Relaxed structures: SiO2

In SiO2, one Si atom in 12 was replaced by Zn, Te or Pt. All runs used one cell of 36 atoms, in which the atoms and the lattice relaxed.

SiO2 (P6322), relaxed in r2SCAN+D3(BJ)-ATM:
{"group": "P6_322", "cell": {"a": 4.998, "c": 8.561}, "sites": [["O", "2c", "1/3", "2/3", 0.25], ["O", "6g", 0, 0.4061, 0], ["Si", "4f", "1/3", "2/3", 0.0631]]}

SiO2 (P6322), relaxed in HSEsol:
{"group": "P6_322", "cell": {"a": 5.055, "c": 8.53}, "sites": [["O", "2d", "1/3", "2/3", 0.75], ["O", "6g", 0, 0.422, 0.5], ["Si", "4f", "1/3", "2/3", 0.5628]]}

Zn substituting for Si in SiO2 (P6322), 1 in 12, spin-polarized, relaxed in HSE06:
{"group": "P3", "cell": {"a": 8.765, "c": 8.755}, "sites": [["O", "1a", 0, 0, 0.2879], ["O", "1b", "1/3", "2/3", 0.24], ["O", "1c", "2/3", "1/3", 0.2526], ["O", "3d", 0.002, 0.3777, 0.7455], ["O", "3d", 0.0503, 0.1908, 0.5383], ["O", "3d", 0.1413, 0.5223, 0.4833], ["O", "3d", 0.1928, 0.4729, 0.9953], ["O", "3d", 0.2202, 0.0793, 0.9711], ["O", "3d", 0.4734, 0.1921, 0.4969], ["O", "3d", 0.5315, 0.1385, 0.0078], ["Si", "1a", 0, 0, 0.4664], ["Si", "1b", "1/3", "2/3", 0.0578], ["Si", "1b", "1/3", "2/3", 0.4235], ["Si", "1c", "2/3", "1/3", 0.0708], ["Si", "1c", "2/3", "1/3", 0.4364], ["Si", "3d", 0.0009, 0.3411, 0.5644], ["Si", "3d", 0.3494, 0.0006, 0.9254], ["Zn", "1a", 0, 0, 0.0808]]}

Zn substituting for Si in SiO2 (P6322), 1 in 12, spin-polarized, relaxed in PBEsol:
{"group": "P3", "cell": {"a": 8.772, "c": 8.742}, "sites": [["O", "1a", 0, 0, 0.7196], ["O", "1b", "1/3", "2/3", 0.7585], ["O", "1c", "2/3", "1/3", 0.7489], ["O", "3d", 0.0014, 0.6325, 0.253], ["O", "3d", 0.0553, 0.8611, 0.4711], ["O", "3d", 0.1386, 0.6126, 0.514], ["O", "3d", 0.1942, 0.723, 0.0038], ["O", "3d", 0.2226, 0.14, 0.0186], ["O", "3d", 0.4714, 0.2769, 0.5031], ["O", "3d", 0.5368, 0.4007, 0.9956], ["Si", "1a", 0, 0, 0.5363], ["Si", "1b", "1/3", "2/3", 0.5747], ["Si", "1b", "1/3", "2/3", 0.9423], ["Si", "1c", "2/3", "1/3", 0.5645], ["Si", "1c", "2/3", "1/3", 0.9325], ["Si", "3d", 0.0002, 0.659, 0.4353], ["Si", "3d", 0.345, 0.343, 0.0699], ["Zn", "1a", 0, 0, 0.9296]]}

Zn substituting for Si in SiO2 (P6322), 1 in 12, spin-polarized, relaxed in r2SCAN:
{"group": "P3", "cell": {"a": 8.698, "c": 8.731}, "sites": [["O", "1a", 0, 0, 0.7593], ["O", "1b", "1/3", "2/3", 0.7476], ["O", "1c", "2/3", "1/3", 0.7176], ["O", "3d", 0.037, 0.7059, 0.2534], ["O", "3d", 0.0563, 0.8603, 0.5154], ["O", "3d", 0.1367, 0.6077, 0.5022], ["O", "3d", 0.1971, 0.1376, 0.0042], ["O", "3d", 0.2018, 0.7329, 0.9938], ["O", "3d", 0.4714, 0.2755, 0.4687], ["O", "3d", 0.5288, 0.4178, 0.0226], ["Si", "1a", 0, 0, 0.5759], ["Si", "1a", 0, 0, 0.9424], ["Si", "1b", "1/3", "2/3", 0.5637], ["Si", "1b", "1/3", "2/3", 0.9305], ["Si", "1c", "2/3", "1/3", 0.5354], ["Si", "3d", 0.0075, 0.6748, 0.4351], ["Si", "3d", 0.0121, 0.6777, 0.0718], ["Zn", "1c", "2/3", "1/3", 0.9262]]}

Zn substituting for Si in SiO2 (P6322), 1 in 12, spin-polarized, relaxed in r2SCAN+D3(BJ)-ATM:
{"group": "P3", "cell": {"a": 8.622, "c": 8.728}, "sites": [["O", "1a", 0, 0, 0.2828], ["O", "1b", "1/3", "2/3", 0.24], ["O", "1c", "2/3", "1/3", 0.2531], ["O", "3d", 0.0025, 0.3743, 0.7466], ["O", "3d", 0.0631, 0.1979, 0.5319], ["O", "3d", 0.1346, 0.5296, 0.4838], ["O", "3d", 0.1984, 0.4668, 0.9953], ["O", "3d", 0.223, 0.0881, 0.9757], ["O", "3d", 0.4674, 0.1984, 0.4985], ["O", "3d", 0.536, 0.1335, 0.0072], ["Si", "1a", 0, 0, 0.4649], ["Si", "1b", "1/3", "2/3", 0.0572], ["Si", "1b", "1/3", "2/3", 0.4233], ["Si", "1c", "2/3", "1/3", 0.0704], ["Si", "1c", "2/3", "1/3", 0.4369], ["Si", "3d", 0.0007, 0.3418, 0.5652], ["Si", "3d", 0.3447, 0.0007, 0.9278], ["Zn", "1a", 0, 0, 0.0747]]}

Zn substituting for Si in SiO2 (P6322), 1 in 12, spin-polarized, relaxed in HSEsol:
{"group": "P3", "cell": {"a": 8.7, "c": 8.727}, "sites": [["O", "1a", 0, 0, 0.286], ["O", "1b", "1/3", "2/3", 0.2401], ["O", "1c", "2/3", "1/3", 0.253], ["O", "3d", 0.0025, 0.376, 0.7458], ["O", "3d", 0.0539, 0.1926, 0.5361], ["O", "3d", 0.1395, 0.5243, 0.4836], ["O", "3d", 0.1944, 0.4712, 0.9954], ["O", "3d", 0.2193, 0.0811, 0.9723], ["O", "3d", 0.4719, 0.1936, 0.4976], ["O", "3d", 0.5301, 0.138, 0.0079], ["Si", "1a", 0, 0, 0.4648], ["Si", "1b", "1/3", "2/3", 0.0578], ["Si", "1b", "1/3", "2/3", 0.4235], ["Si", "1c", "2/3", "1/3", 0.0711], ["Si", "1c", "2/3", "1/3", 0.4368], ["Si", "3d", 0.001, 0.3409, 0.5644], ["Si", "3d", 0.3467, 0.0001, 0.9258], ["Zn", "1a", 0, 0, 0.0799]]}

Te substituting for Si in SiO2 (P6322), 1 in 12, relaxed in HSE06:
{"group": "P3", "cell": {"a": 8.768, "c": 8.814}, "sites": [["O", "1a", 0, 0, 0.3125], ["O", "1b", "1/3", "2/3", 0.2387], ["O", "1c", "2/3", "1/3", 0.2539], ["O", "3d", 0.0436, 0.1892, 0.5637], ["O", "3d", 0.1438, 0.5161, 0.4792], ["O", "3d", 0.1914, 0.4734, 0.9957], ["O", "3d", 0.2048, 0.0565, 0.9368], ["O", "3d", 0.402, 0.0001, 0.7451], ["O", "3d", 0.4737, 0.1911, 0.4964], ["O", "3d", 0.53, 0.1387, 0.0119], ["Si", "1a", 0, 0, 0.4925], ["Si", "1b", "1/3", "2/3", 0.0578], ["Si", "1b", "1/3", "2/3", 0.4211], ["Si", "1c", "2/3", "1/3", 0.0728], ["Si", "1c", "2/3", "1/3", 0.4363], ["Si", "3d", 0.3455, 0.0003, 0.5699], ["Si", "3d", 0.3561, 0.0009, 0.9209], ["Te", "1a", 0, 0, 0.0554]]}

Te substituting for Si in SiO2 (P6322), 1 in 12, relaxed in PBEsol:
{"group": "P3", "cell": {"a": 8.744, "c": 8.834}, "sites": [["O", "1a", 0, 0, 0.6908], ["O", "1b", "1/3", "2/3", 0.762], ["O", "1c", "2/3", "1/3", 0.7453], ["O", "3d", 0.0506, 0.8579, 0.4387], ["O", "3d", 0.1396, 0.6197, 0.5217], ["O", "3d", 0.1939, 0.7237, 0.005], ["O", "3d", 0.2103, 0.1449, 0.0616], ["O", "3d", 0.4028, 0.4024, 0.2548], ["O", "3d", 0.4702, 0.2752, 0.5025], ["O", "3d", 0.5353, 0.4003, 0.9874], ["Si", "1a", 0, 0, 0.5087], ["Si", "1b", "1/3", "2/3", 0.5795], ["Si", "1b", "1/3", "2/3", 0.9433], ["Si", "1c", "2/3", "1/3", 0.5628], ["Si", "1c", "2/3", "1/3", 0.9269], ["Si", "3d", 0.3461, 0.3455, 0.4301], ["Si", "3d", 0.3569, 0.3551, 0.0783], ["Te", "1a", 0, 0, 0.9404]]}

Te substituting for Si in SiO2 (P6322), 1 in 12, relaxed in r2SCAN:
{"group": "P3", "cell": {"a": 8.678, "c": 8.816}, "sites": [["O", "1a", 0, 0, 0.2556], ["O", "1b", "1/3", "2/3", 0.3133], ["O", "1c", "2/3", "1/3", 0.2371], ["O", "3d", 0.0599, 0.1974, 0.4984], ["O", "3d", 0.1396, 0.5252, 0.565], ["O", "3d", 0.189, 0.458, 0.9343], ["O", "3d", 0.1983, 0.0649, 0.0137], ["O", "3d", 0.3328, 0.0717, 0.7451], ["O", "3d", 0.4723, 0.1868, 0.4774], ["O", "3d", 0.5282, 0.136, 0.9941], ["Si", "1a", 0, 0, 0.0746], ["Si", "1a", 0, 0, 0.4378], ["Si", "1b", "1/3", "2/3", 0.494], ["Si", "1c", "2/3", "1/3", 0.0563], ["Si", "1c", "2/3", "1/3", 0.4193], ["Si", "3d", 0.3321, 0.0223, 0.9203], ["Si", "3d", 0.3329, 0.0126, 0.5705], ["Te", "1b", "1/3", "2/3", 0.0555]]}

Te substituting for Si in SiO2 (P6322), 1 in 12, relaxed in r2SCAN+D3(BJ)-ATM:
{"group": "P3", "cell": {"a": 8.601, "c": 8.809}, "sites": [["O", "1a", 0, 0, 0.3141], ["O", "1b", "1/3", "2/3", 0.2359], ["O", "1c", "2/3", "1/3", 0.2569], ["O", "3d", 0.0578, 0.1966, 0.5664], ["O", "3d", 0.1359, 0.5225, 0.4761], ["O", "3d", 0.1973, 0.4667, 0.9928], ["O", "3d", 0.2107, 0.0689, 0.9328], ["O", "3d", 0.4085, 0.0009, 0.745], ["O", "3d", 0.4665, 0.1988, 0.4997], ["O", "3d", 0.535, 0.1326, 0.0151], ["Si", "1a", 0, 0, 0.4948], ["Si", "1b", "1/3", "2/3", 0.0553], ["Si", "1b", "1/3", "2/3", 0.418], ["Si", "1c", "2/3", "1/3", 0.076], ["Si", "1c", "2/3", "1/3", 0.439], ["Si", "3d", 0.3469, 0.0004, 0.5709], ["Si", "3d", 0.3572, 0.0014, 0.9197], ["Te", "1a", 0, 0, 0.0548]]}

Te substituting for Si in SiO2 (P6322), 1 in 12, relaxed in HSEsol:
{"group": "P3", "cell": {"a": 8.715, "c": 8.785}, "sites": [["O", "1a", 0, 0, 0.2544], ["O", "1b", "1/3", "2/3", 0.3123], ["O", "1c", "2/3", "1/3", 0.2383], ["O", "3d", 0.0532, 0.1941, 0.497], ["O", "3d", 0.143, 0.5223, 0.5638], ["O", "3d", 0.1863, 0.4618, 0.9363], ["O", "3d", 0.1955, 0.059, 0.0124], ["O", "3d", 0.3331, 0.069, 0.7451], ["O", "3d", 0.4758, 0.1839, 0.4789], ["O", "3d", 0.5258, 0.139, 0.9953], ["Si", "1a", 0, 0, 0.0732], ["Si", "1a", 0, 0, 0.4367], ["Si", "1b", "1/3", "2/3", 0.4926], ["Si", "1c", "2/3", "1/3", 0.0575], ["Si", "1c", "2/3", "1/3", 0.4207], ["Si", "3d", 0.3325, 0.0216, 0.9208], ["Si", "3d", 0.333, 0.012, 0.57], ["Te", "1b", "1/3", "2/3", 0.0554]]}

Pt substituting for Si in SiO2 (P6322), 1 in 12, relaxed in HSE06:
{"group": "P3", "cell": {"a": 8.635, "c": 8.77}, "sites": [["O", "1a", 0, 0, 0.7585], ["O", "1b", "1/3", "2/3", 0.7441], ["O", "1c", "2/3", "1/3", 0.7062], ["O", "3d", 0.0505, 0.7185, 0.2512], ["O", "3d", 0.0588, 0.8613, 0.5158], ["O", "3d", 0.1352, 0.6046, 0.4997], ["O", "3d", 0.1849, 0.7133, 0.9854], ["O", "3d", 0.2005, 0.1363, 0.0007], ["O", "3d", 0.4686, 0.2741, 0.4605], ["O", "3d", 0.5402, 0.3972, 0.0657], ["Pt", "1c", "2/3", "1/3", 0.9203], ["Si", "1a", 0, 0, 0.5762], ["Si", "1a", 0, 0, 0.9409], ["Si", "1b", "1/3", "2/3", 0.562], ["Si", "1b", "1/3", "2/3", 0.9269], ["Si", "1c", "2/3", "1/3", 0.518], ["Si", "3d", 0.004, 0.6719, 0.0733], ["Si", "3d", 0.0119, 0.6785, 0.4301]]}

Pt substituting for Si in SiO2 (P6322), 1 in 12, relaxed in PBEsol:
{"group": "P3", "cell": {"a": 8.602, "c": 8.798}, "sites": [["O", "1a", 0, 0, 0.2928], ["O", "1b", "1/3", "2/3", 0.2413], ["O", "1c", "2/3", "1/3", 0.257], ["O", "3d", 0.001, 0.3864, 0.7492], ["O", "3d", 0.0655, 0.2015, 0.5387], ["O", "3d", 0.1324, 0.5314, 0.484], ["O", "3d", 0.1904, 0.0681, 0.9308], ["O", "3d", 0.2005, 0.4632, 0.9988], ["O", "3d", 0.4653, 0.2006, 0.5014], ["O", "3d", 0.519, 0.1352, 0.0163], ["Pt", "1a", 0, 0, 0.0811], ["Si", "1a", 0, 0, 0.4825], ["Si", "1b", "1/3", "2/3", 0.0586], ["Si", "1b", "1/3", "2/3", 0.4236], ["Si", "1c", "2/3", "1/3", 0.0739], ["Si", "1c", "2/3", "1/3", 0.439], ["Si", "3d", 0.0016, 0.3372, 0.9272], ["Si", "3d", 0.3459, 0.0003, 0.5703]]}

Pt substituting for Si in SiO2 (P6322), 1 in 12, relaxed in r2SCAN:
{"group": "P3", "cell": {"a": 8.556, "c": 8.775}, "sites": [["O", "1a", 0, 0, 0.295], ["O", "1b", "1/3", "2/3", 0.2403], ["O", "1c", "2/3", "1/3", 0.2572], ["O", "3d", 0.0012, 0.3884, 0.7488], ["O", "3d", 0.0657, 0.2015, 0.541], ["O", "3d", 0.1324, 0.5311, 0.4829], ["O", "3d", 0.193, 0.0698, 0.9312], ["O", "3d", 0.2006, 0.463, 0.998], ["O", "3d", 0.4652, 0.2007, 0.5016], ["O", "3d", 0.5202, 0.1348, 0.0163], ["Pt", "1a", 0, 0, 0.0804], ["Si", "1a", 0, 0, 0.4837], ["Si", "1b", "1/3", "2/3", 0.0581], ["Si", "1b", "1/3", "2/3", 0.4224], ["Si", "1c", "2/3", "1/3", 0.0745], ["Si", "1c", "2/3", "1/3", 0.439], ["Si", "3d", 0.0014, 0.3387, 0.9262], ["Si", "3d", 0.3461, 0.0001, 0.5704]]}

Pt substituting for Si in SiO2 (P6322), 1 in 12, relaxed in r2SCAN+D3(BJ)-ATM:
{"group": "P3", "cell": {"a": 8.49, "c": 8.767}, "sites": [["O", "1a", 0, 0, 0.7049], ["O", "1b", "1/3", "2/3", 0.7606], ["O", "1c", "2/3", "1/3", 0.742], ["O", "3d", 0.0014, 0.6109, 0.2512], ["O", "3d", 0.07, 0.8663, 0.4582], ["O", "3d", 0.1302, 0.5972, 0.5181], ["O", "3d", 0.1948, 0.121, 0.0691], ["O", "3d", 0.2031, 0.7423, 0.003], ["O", "3d", 0.463, 0.2602, 0.4976], ["O", "3d", 0.5217, 0.3893, 0.9828], ["Pt", "1a", 0, 0, 0.9196], ["Si", "1a", 0, 0, 0.5161], ["Si", "1b", "1/3", "2/3", 0.5786], ["Si", "1b", "1/3", "2/3", 0.9427], ["Si", "1c", "2/3", "1/3", 0.5603], ["Si", "1c", "2/3", "1/3", 0.9246], ["Si", "3d", 0.0015, 0.6628, 0.0742], ["Si", "3d", 0.3464, 0.3464, 0.4293]]}

Pt substituting for Si in SiO2 (P6322), 1 in 12, relaxed in HSEsol:
{"group": "P3", "cell": {"a": 8.575, "c": 8.742}, "sites": [["O", "1a", 0, 0, 0.7587], ["O", "1b", "1/3", "2/3", 0.7068], ["O", "1c", "2/3", "1/3", 0.7437], ["O", "3d", 0.0668, 0.2017, 0.0009], ["O", "3d", 0.1436, 0.542, 0.0658], ["O", "3d", 0.1957, 0.4672, 0.4612], ["O", "3d", 0.1988, 0.0616, 0.5158], ["O", "3d", 0.3319, 0.0502, 0.2511], ["O", "3d", 0.4708, 0.1845, 0.985], ["O", "3d", 0.5319, 0.134, 0.4992], ["Pt", "1b", "1/3", "2/3", 0.9198], ["Si", "1a", 0, 0, 0.5764], ["Si", "1a", 0, 0, 0.9411], ["Si", "1b", "1/3", "2/3", 0.5185], ["Si", "1c", "2/3", "1/3", 0.5617], ["Si", "1c", "2/3", "1/3", 0.9265], ["Si", "3d", 0.3319, 0.0029, 0.0733], ["Si", "3d", 0.3334, 0.012, 0.43]]}
